Relaxed structures: SbTeSe

In SbTeSe, every Sb atom was replaced by P or Bi. Each began in the structure of SbTeSe, and the atoms and the lattice relaxed within its symmetry.

SbTeSe (C2/m), relaxed in r2SCAN (VASP):
{"group": "C2/m", "cell": {"a": 14.385, "b": 4.218, "c": 6.895, "beta": 114.52}, "sites": [["Sb", "4i", 0.2306, 0, 0.245], ["Se", "4i", 0.1361, 0, 0.4895], ["Te", "4i", 0.0843, 0.5, 0.9486]]}

SbTeSe (C2/m), relaxed in PBEsol (VASP):
{"group": "C2/m", "cell": {"a": 13.858, "b": 4.116, "c": 6.751, "beta": 115.46}, "sites": [["Sb", "4i", 0.2346, 0, 0.2432], ["Se", "4i", 0.1266, 0, 0.4797], ["Te", "4i", 0.0842, 0.5, 0.9306]]}

SbTeSe (C2/m), relaxed in MS-B86bl (VASP):
{"group": "C2/m", "cell": {"a": 14.291, "b": 4.21, "c": 6.939, "beta": 113.43}, "sites": [["Sb", "4i", 0.2337, 0, 0.2481], ["Se", "4i", 0.1358, 0, 0.4917], ["Te", "4i", 0.0884, 0.5, 0.957]]}

PTeSe (C2/m), unstable to distortion according to a learned potential, relaxed in PBEsol (VASP):
{"group": "C2/m", "cell": {"a": 13.154, "b": 3.697, "c": 6.267, "beta": 114.26}, "sites": [["P", "4i", 0.2335, 0, 0.2538], ["Se", "4i", 0.1326, 0, 0.4839], ["Te", "4i", 0.0999, 0.5, 0.9465]]}

BiTeSe (C2/m), unstable to distortion according to a learned potential, relaxed in r2SCAN (VASP) (doubtful: the cells may differ in a second way, such as a distortion that only some of them made, so their differences needn't come from the stated change):
{"group": "C2/m", "cell": {"a": 11.488, "b": 4.359, "c": 9.252, "beta": 123.41}, "sites": [["Bi", "4i", 0.2153, 0.5, 0.6634], ["Se", "4i", 0.0797, 0, 0.3929], ["Te", "4i", 0.1349, 0.5, 0.0415]]}

BiTeSe (C2/m), unstable to distortion according to a learned potential, relaxed in PBEsol (VASP) (doubtful: the cells may differ in a second way, such as a distortion that only some of them made, so their differences needn't come from the stated change):
{"group": "C2/m", "cell": {"a": 11.126, "b": 4.248, "c": 8.939, "beta": 122.35}, "sites": [["Bi", "4i", 0.2057, 0.5, 0.6652], ["Se", "4i", 0.0763, 0, 0.3893], ["Te", "4i", 0.1362, 0.5, 0.0305]]}

BiTeSe (C2/m), unstable to distortion according to a learned potential, relaxed in MS-B86bl (VASP) (doubtful: the cells may differ in a second way, such as a distortion that only some of them made, so their differences needn't come from the stated change):
{"group": "C2/m", "cell": {"a": 11.508, "b": 4.35, "c": 9.22, "beta": 122.58}, "sites": [["Bi", "4i", 0.2164, 0.5, 0.6656], ["Se", "4i", 0.081, 0, 0.3977], ["Te", "4i", 0.1344, 0.5, 0.0406]]}

BiTeSe (C2/m), held on the lattice of SbTeSe, relaxed in r2SCAN (VASP):
{"group": "C2/m", "cell": {"a": 14.404, "b": 4.22, "c": 6.895, "beta": 114.64}, "sites": [["Bi", "4i", 0.2293, 0, 0.2418], ["Se", "4i", 0.1298, 0, 0.4905], ["Te", "4i", 0.0775, 0.5, 0.9324]]}

BiTeSe (C2/m), held on the lattice of SbTeSe, relaxed in PBEsol (VASP):
{"group": "C2/m", "cell": {"a": 13.814, "b": 4.115, "c": 6.743, "beta": 116.11}, "sites": [["Bi", "4i", 0.2266, 0, 0.2299], ["Se", "4i", 0.1206, 0, 0.4886], ["Te", "4i", 0.0696, 0.5, 0.8962]]}

BiTeSe (C2/m), held on the lattice of SbTeSe, relaxed in MS-B86bl (VASP):
{"group": "C2/m", "cell": {"a": 14.289, "b": 4.213, "c": 6.937, "beta": 113.51}, "sites": [["Bi", "4i", 0.2328, 0, 0.246], ["Se", "4i", 0.1286, 0, 0.4913], ["Te", "4i", 0.0824, 0.5, 0.9418]]}
